Pb3Zn3Se5Te (P3m1)

Pb3Zn3Se5Te was modelled from Mg3Cd3Se5Te (P3m1; itself made from CdSe by substitution) by replacing Cd by Zn, then replacing Mg by Pb.

PBEsol: plane-wave DFT (VASP), gave the structure
HSE06: hybrid DFT (VASP), relaxed for itself
SevenNet-0: machine-learned potential, relaxed for itself

Computing times, on virtual CPUs of a shared Intel Xeon server
Method | k-points | One run
PBEsol (VASP) | 6×6×1 | not given
TASK (GPAW) | 6×6×1 | 4.3 min on 2 CPUs
Hartree-Fock (VASP) | 4×4×1 | not given
HSE06 (VASP) | 4×4×1 | not given
SevenNet-0 | n/a | under 1 s on 1 CPU
One run is the wall time to compute the 12-atom cell from scratch, at fixed geometry with those k-points, plus any analysis of its bands, orbitals and charges, which differs between methods. Semilocal runs correct the energies, forces and stresses of HSE06 (VASP) for a coarse k-mesh, and a single run's time leaves them out.

A machine-learned potential finds that this structure, once disturbed, distorts and gains at least 55 meV per atom. Spin-orbit coupling is left out of the properties listed below, though the crystal holds Pb and Te. The HSE06 k-mesh is coarse, which can put its gap about 0.1 eV off.

The crystal is trigonal, P3m1 (No. 156), with a = 4.151 Å, c = 24.191 Å. Its sites are Pb 1b (1/3, 2/3, 0.3308), 1b (1/3, 2/3, 0.6596), 1c (2/3, 1/3, 0.8532); Se 1c (2/3, 1/3, 0.2679), 1c (2/3, 1/3, 0.5971), 1b (1/3, 2/3, 0.4657), 1c (2/3, 1/3, 0.9872), 1b (1/3, 2/3, 0.7896); Zn 1c (2/3, 1/3, 0.1648), 1c (2/3, 1/3, 0.4930), 1b (1/3, 2/3, 0.0152); Te 1b (1/3, 2/3, 0.1276).

Method | Band gap (eV) | Formation energy (eV/atom) | Volume per atom (Å³) | Harmonic-mean electron mass (m_e)
PBEsol | 0.53 | −0.389 | 30.08 | 0.808
HSE06 | 1.20 | −0.550 | 31.30 | n/a
SevenNet-0 | n/a | −0.512 | 31.59 | n/a

In PBEsol the gap is indirect; the valence edge is mainly Se p. Hartree-Fock typically makes a semiconductor's gap 5.9 eV too wide. Hartree-Fock in the program VASP disagrees on the band gap, giving 5.51 eV.

At 0 K, PBEsol finds a vibration that is very soft or unstable.